Relaxed structures: Ge6SnSe8

Sheets with different numbers of (0001) layers were taken from layered Ge6SnSe8, stacked as in the bulk. Indices refer to the conventional cell of the ordered crystal (R-3). Each sheet stands free in vacuum, and its atoms and in-plane lattice relaxed.

Ge6SnSe8 (R-3), relaxed in rVV10:
{"group": "R-3", "cell": {"a": 9.488, "c": 15.476}, "sites": [["Ge", "18f", 0, 0.2378, 0.3685], ["Se", "6c", 0, 0, 0.2827], ["Se", "18f", 0.0327, 0.767, 0.0962], ["Sn", "3a", 0, 0, 0]]}

A sheet of Ge6SnSe8 (R-3), 1 layer, relaxed in r2SCAN+rVV10:
15
Lattice="9.1596 0 0 -4.5798 7.9324 0 0 0 15.9761" pbc="T T F"
Se 6.898 0.268 6.51
Se 1.363 1.825 6.51
Se 5.479 5.84 6.51
Se 0 5.288 7.216
Ge 3.492 0.723 7.511
Ge 6.788 2.663 7.511
Ge 3.46 4.547 7.511
Sn 0 0 7.988
Ge 1.12 3.385 8.465
Ge -2.208 5.27 8.465
Ge 1.088 7.21 8.465
Se 4.58 2.644 8.76
Se -0.899 2.092 9.466
Se 3.217 6.108 9.466
Se -2.318 7.665 9.466

A sheet of Ge6SnSe8 (R-3), 1 layer, relaxed in rVV10:
15
Lattice="9.3669 0 0 -4.6834 8.112 0 0 0 15.9761" pbc="T T F"
Se 7.013 0.169 6.504
Se 1.323 1.954 6.504
Se 5.714 5.989 6.504
Ge 3.502 0.765 7.332
Ge 6.953 2.651 7.332
Ge 3.594 4.697 7.332
Se 0 5.408 7.376
Sn 0 0 7.988
Se 4.683 2.704 8.6
Ge 1.089 3.415 8.644
Ge -2.27 5.461 8.644
Ge 1.181 7.347 8.644
Se -1.031 2.123 9.472
Se 3.361 6.158 9.472
Se -2.33 7.943 9.472

A sheet of Ge6SnSe8 (R-3), 2 layers, relaxed in r2SCAN+rVV10:
30
Lattice="9.1719 0 0 -4.5859 7.9431 0 0 0 21.137" pbc="T T F"
Se 6.919 0.273 6.414
Se 1.363 1.814 6.414
Se 5.475 5.856 6.414
Se 0 5.295 7.083
Ge 3.501 0.723 7.417
Ge 6.795 2.671 7.417
Ge 3.462 4.549 7.417
Sn 0 0 7.897
Ge 1.125 3.405 8.348
Ge -2.2 5.267 8.348
Ge 1.075 7.215 8.348
Se 4.586 2.648 8.67
Se -0.895 2.11 9.372
Se 3.206 6.113 9.372
Se -2.311 7.663 9.372
Se 5.481 0.538 11.765
Se 2.311 2.928 11.765
Se 5.966 4.478 11.765
Se 0 0 12.467
Ge -1.075 3.376 12.789
Ge 2.2 5.324 12.789
Ge -1.125 7.186 12.789
Sn 4.586 2.648 13.24
Ge 1.085 1.924 13.72
Ge -3.462 6.042 13.72
Ge 2.377 7.92 13.72
Se 0 5.295 14.054
Se 3.223 0.834 14.723
Se 6.838 2.374 14.723
Se 3.696 4.735 14.723

A sheet of Ge6SnSe8 (R-3), 2 layers, relaxed in rVV10:
30
Lattice="9.4119 0 0 -4.706 8.151 0 0 0 21.137" pbc="T T F"
Se 7.079 0.247 6.44
Se 1.38 1.897 6.44
Se 5.659 6.008 6.44
Se 0 5.434 7.179
Ge 3.565 0.767 7.374
Ge 6.965 2.704 7.374
Ge 3.588 4.68 7.374
Sn 0 0 7.927
Ge 1.123 3.481 8.488
Ge -2.253 5.438 8.488
Ge 1.13 7.383 8.488
Se 4.706 2.717 8.682
Se -0.963 2.161 9.437
Se 3.316 6.236 9.437
Se -2.353 7.905 9.437
Se 5.669 0.556 11.7
Se 2.353 2.963 11.7
Se 6.096 4.632 11.7
Se 0 0 12.455
Ge -1.13 3.485 12.649
Ge 2.253 5.43 12.649
Ge -1.123 7.387 12.649
Sn 4.706 2.717 13.21
Ge 7.153 0.013 13.764
Ge 1.141 1.95 13.764
Ge 5.824 6.188 13.764
Se 0 5.434 13.958
Se 3.326 0.82 14.697
Se 7.039 2.47 14.697
Se 3.753 4.86 14.697
